Monoclinic C12H8AgN5S3 from first principles

C12H8AgN5S3 was built from C12H8AgN5O3 (C2) by replacing O by S.

Structure relaxed by r2SCAN+D3(BJ) in a DFT program. Relaxed separately: rVV10.

Computing times, on virtual CPUs of a shared AMD EPYC server
Method | k-points | One run
r2SCAN+D3(BJ) | 9×5×5 | 2.9 min on 2 CPUs
rVV10 | 9×5×5 | 2 min on 2 CPUs
r2SCAN | 9×5×5 | 2.2 min on 2 CPUs
HSE06+D3(BJ) | 9×5×5 | 2.4 min on 12 CPUs
One run is the wall time to compute the 29-atom cell from scratch, at fixed geometry with those k-points, plus any analysis of its bands, orbitals and charges, which differs between methods.

An atom moved by 1.0 Å as the cell relaxed, so its bonds may not be those that it was built with. The cell's proportions changed by 38% as it relaxed. The formation energy's elemental references include diamond-cubic C and the S8 molecule. The density of states is a broadened average over interpolated bands, and can be 20% or more from the value at the Fermi level itself.

The crystal is monoclinic, C2 (No. 5), with a = 29.541 Å, b = 5.818 Å, c = 4.272 Å, β = 95.9°. Its sites are H 4c (0.1158, 0.036, 0.268), 4c (0.2807, 0.058, 0.631), 4c (0.3320, 0.283, 0.313), 4c (0.4077, 0.117, 0.227); C 4c (0.1284, 0.201, 0.359), 4c (0.1714, 0.280, 0.299), 4c (0.1863, 0.494, 0.415), 4c (0.3425, 0.118, 0.412), 4c (0.3845, 0.025, 0.362), 4c (0.1990, 0.140, 0.124); N 4c (0.1010, 0.321, 0.524), 4c (0.2795, 0.522, 0.021), 2a (0, 0.879, 0); S 2a (0, 0.584, 0), 4c (0.0385, 0.020, 0.815); Ag 2b (0, 0.350, 1/2).

Property | Method and value
Formation energy (eV/atom) | r2SCAN+D3(BJ) gives 0.136, rVV10 gives 0.088
Volume per atom (Å³) | r2SCAN+D3(BJ) gives 12.59, rVV10 gives 12.74
Density of states within 0.4 eV of E_F (states/eV per atom) | r2SCAN+D3(BJ) gives 0.08, rVV10 gives 0.08

It has no band gap in r2SCAN+D3(BJ), and the states at the Fermi level are mainly S p.

In r2SCAN+D3(BJ) it is unstable against its elements.